Relaxed structures: CaAu2Zn5

Films of CaAu2Zn5 were cut with (010) or (100) faces. Each has the bulk's composition, and bare surfaces. Indices refer to the conventional cell of the ordered crystal (Immm). The in-plane lattice was held at the bulk's, and all atoms relaxed.

The (010) surface of CaAu2Zn5 (Immm), 11.1 Å film, relaxed in r2SCAN:
24
Lattice="10.1317 0 0 0 3.8524 0 0 0 23.2467" pbc="T T F"
Zn 1.292 1.926 6.585
Zn 8.839 1.926 6.585
Au 2.632 0 7.807
Au 7.499 0 7.807
Ca 5.066 1.926 7.901
Zn 0 0 8.014
Zn 1.436 1.926 9.329
Zn 8.696 1.926 9.329
Zn 3.71 0 10.157
Zn 6.422 0 10.157
Ca 0 0 11.623
Au 2.493 1.926 11.623
Zn 5.066 1.926 11.623
Au 7.639 1.926 11.623
Zn 3.71 0 13.09
Zn 6.422 0 13.09
Zn 1.436 1.926 13.918
Zn 8.696 1.926 13.918
Zn 0 0 15.233
Ca 5.066 1.926 15.345
Au 2.632 0 15.439
Au 7.499 0 15.439
Zn 1.292 1.926 16.662
Zn 8.839 1.926 16.662

The (010) surface of CaAu2Zn5 (Immm), 11.1 Å film, relaxed in PBEsol:
24
Lattice="10.0666 0 0 0 3.7945 0 0 0 23.2467" pbc="T T F"
Zn 1.286 1.897 6.565
Zn 8.781 1.897 6.565
Au 2.624 0 7.791
Au 7.442 0 7.791
Ca 5.033 1.897 7.914
Zn 0 0 8.024
Zn 1.425 1.897 9.33
Zn 8.641 1.897 9.33
Zn 3.679 0 10.144
Zn 6.388 0 10.144
Ca 0 0 11.623
Au 2.472 1.897 11.623
Zn 5.033 1.897 11.623
Au 7.595 1.897 11.623
Zn 3.679 0 13.103
Zn 6.388 0 13.103
Zn 1.425 1.897 13.917
Zn 8.641 1.897 13.917
Zn 0 0 15.223
Ca 5.033 1.897 15.333
Au 2.624 0 15.456
Au 7.442 0 15.456
Zn 1.286 1.897 16.682
Zn 8.781 1.897 16.682

The (100) surface of CaAu2Zn5 (Immm), 9.5 Å film, relaxed in r2SCAN:
40
Lattice="7.4125 0 0 0 10.1317 0 0 0 20.5891" pbc="T T F"
Zn 2.283 1.308 6.54
Zn 5.129 1.308 6.54
Au 0 2.478 6.491
Zn 0 5.066 6.507
Au 0 7.654 6.491
Zn 2.283 8.823 6.54
Zn 5.129 8.823 6.54
Ca 3.706 5.066 6.556
Au 3.706 2.621 8.334
Au 3.706 7.51 8.334
Ca 0 0 8.385
Zn 1.414 3.728 8.385
Zn 5.998 3.728 8.385
Zn 1.414 6.404 8.385
Zn 5.998 6.404 8.385
Zn 3.706 0 8.482
Zn 2.298 1.376 10.295
Zn 5.115 1.376 10.295
Au 0 2.477 10.295
Zn 0 5.066 10.295
Ca 3.706 5.066 10.295
Au 0 7.655 10.295
Zn 2.298 8.756 10.295
Zn 5.115 8.756 10.295
Zn 3.706 0 12.107
Ca 0 0 12.204
Zn 1.414 3.728 12.204
Zn 5.998 3.728 12.204
Zn 1.414 6.404 12.204
Zn 5.998 6.404 12.204
Au 3.706 2.621 12.255
Au 3.706 7.51 12.255
Zn 2.283 1.308 14.049
Zn 5.129 1.308 14.049
Ca 3.706 5.066 14.033
Zn 2.283 8.823 14.049
Zn 5.129 8.823 14.049
Au 0 2.478 14.098
Zn 0 5.066 14.083
Au 0 7.654 14.098

The (100) surface of CaAu2Zn5 (Immm), 9.5 Å film, relaxed in PBEsol:
40
Lattice="7.424 0 0 0 10.0666 0 0 0 20.5891" pbc="T T F"
Au 0 2.467 6.545
Zn 0 5.033 6.543
Au 0 7.6 6.545
Zn 2.27 1.304 6.613
Zn 5.154 1.304 6.613
Ca 3.712 5.033 6.613
Zn 2.27 8.763 6.613
Zn 5.154 8.763 6.613
Ca 0 0 8.406
Au 3.712 2.613 8.376
Zn 1.422 3.703 8.414
Zn 6.002 3.703 8.414
Zn 1.422 6.364 8.414
Zn 6.002 6.364 8.414
Au 3.712 7.454 8.376
Zn 3.712 0 8.498
Zn 2.289 1.359 10.295
Zn 5.135 1.359 10.295
Au 0 2.453 10.295
Zn 0 5.033 10.295
Ca 3.712 5.033 10.295
Au 0 7.613 10.295
Zn 2.289 8.708 10.295
Zn 5.135 8.708 10.295
Zn 3.712 0 12.091
Ca 0 0 12.183
Au 3.712 2.613 12.213
Zn 1.422 3.703 12.175
Zn 6.002 3.703 12.175
Zn 1.422 6.364 12.175
Zn 6.002 6.364 12.175
Au 3.712 7.454 12.213
Zn 2.27 1.304 13.976
Zn 5.154 1.304 13.976
Au 0 2.467 14.044
Zn 0 5.033 14.046
Ca 3.712 5.033 13.976
Au 0 7.6 14.044
Zn 2.27 8.763 13.976
Zn 5.154 8.763 13.976
